Relaxed structures: MoN

Films of MoN with (10-10) faces were cut to different thicknesses. Each has the bulk's composition, and bare surfaces. The in-plane lattice was held at the bulk's, and all atoms relaxed.

MoN (P63/mmc), relaxed in PBE (Quantum ESPRESSO):
{"group": "P6_3/mmc", "cell": {"a": 2.857, "c": 11.397}, "sites": [["Mo", "2a", 0, 0, 0], ["Mo", "2b", 0, 0, 0.25], ["N", "4f", "1/3", "2/3", 0.1293]]}

The (10-10) surface of MoN (P63/mmc), 4.9 Å film, relaxed in PBE (Quantum ESPRESSO):
16
Lattice="2.857 0 0 0 11.3967 0 0 0 17.1238" pbc="T T F"
N 0 1.419 6.626
N 0 4.28 6.626
Mo 1.429 2.849 7.164
Mo 1.429 0.096 7.446
Mo 1.429 5.602 7.446
Mo 1.429 8.548 7.626
N 0 7.038 7.827
N 0 10.057 7.827
N 1.429 1.34 9.297
N 1.429 4.359 9.297
Mo 0 2.849 9.498
Mo 0 5.794 9.678
Mo 0 11.301 9.678
Mo 0 8.548 9.959
N 1.429 7.117 10.498
N 1.429 9.978 10.498

The (10-10) surface of MoN (P63/mmc), 7.4 Å film, relaxed in PBE (Quantum ESPRESSO):
24
Lattice="2.857 0 0 0 11.3967 0 0 0 19.598" pbc="T T F"
N 0 1.458 6.639
N 0 4.24 6.639
Mo 1.429 2.849 7.303
Mo 1.429 0.106 7.432
Mo 1.429 5.592 7.432
Mo 1.429 8.548 7.411
N 0 7.114 7.994
N 0 9.981 7.994
N 1.429 1.499 9.025
N 1.429 4.199 9.025
Mo 0 8.548 9.721
Mo 0 0 9.799
Mo 0 5.698 9.799
Mo 0 2.849 9.877
N 1.429 7.198 10.573
N 1.429 9.898 10.573
N 0 1.415 11.604
N 0 4.283 11.604
Mo 1.429 2.849 12.187
Mo 1.429 5.804 12.167
Mo 1.429 11.291 12.167
Mo 1.429 8.548 12.295
N 0 7.157 12.959
N 0 9.939 12.959

The (10-10) surface of MoN (P63/mmc), 9.9 Å film, relaxed in PBE (Quantum ESPRESSO):
32
Lattice="2.857 0 0 0 11.3967 0 0 0 22.0723" pbc="T T F"
N 0 1.467 6.628
N 0 4.231 6.628
Mo 1.429 2.849 7.285
Mo 1.429 0.091 7.446
Mo 1.429 5.608 7.446
Mo 1.429 8.548 7.436
N 0 7.108 7.984
N 0 9.987 7.984
N 1.429 1.511 9
N 1.429 4.188 9
Mo 0 5.704 9.724
Mo 0 8.548 9.746
Mo 0 11.392 9.724
Mo 0 2.849 9.836
N 1.429 7.137 10.595
N 1.429 9.958 10.595
N 0 1.439 11.478
N 0 4.26 11.478
Mo 1.429 8.548 12.236
Mo 1.429 0.005 12.349
Mo 1.429 2.849 12.327
Mo 1.429 5.693 12.349
N 0 7.209 13.073
N 0 9.886 13.073
N 1.429 1.41 14.088
N 1.429 4.289 14.088
Mo 0 2.849 14.637
Mo 0 5.789 14.626
Mo 0 11.306 14.626
Mo 0 8.548 14.787
N 1.429 7.166 15.444
N 1.429 9.929 15.444

The (10-10) surface of MoN (P63/mmc), 12.4 Å film, relaxed in PBE (Quantum ESPRESSO):
40
Lattice="2.857 0 0 0 11.3967 0 0 0 24.5466" pbc="T T F"
N 0 1.465 6.611
N 0 4.233 6.611
Mo 1.429 2.849 7.277
Mo 1.429 0.1 7.434
Mo 1.429 5.599 7.434
Mo 1.429 8.548 7.45
N 0 7.098 7.971
N 0 9.997 7.971
N 1.429 1.502 8.991
N 1.429 4.196 8.991
Mo 0 2.849 9.813
Mo 0 5.713 9.752
Mo 0 8.548 9.752
Mo 0 11.382 9.752
N 1.429 7.154 10.59
N 1.429 9.941 10.59
N 0 1.47 11.457
N 0 4.228 11.457
Mo 1.429 0 12.273
Mo 1.429 2.849 12.292
Mo 1.429 5.698 12.273
Mo 1.429 8.548 12.255
N 0 7.169 13.09
N 0 9.926 13.09
N 1.429 1.456 13.957
N 1.429 4.242 13.957
Mo 0 8.548 14.733
Mo 0 0.015 14.795
Mo 0 2.849 14.795
Mo 0 5.684 14.795
N 1.429 7.201 15.555
N 1.429 9.894 15.555
N 0 1.4 16.576
N 0 4.299 16.576
Mo 1.429 2.849 17.096
Mo 1.429 5.798 17.112
Mo 1.429 11.297 17.112
Mo 1.429 8.548 17.269
N 0 7.163 17.935
N 0 9.932 17.935
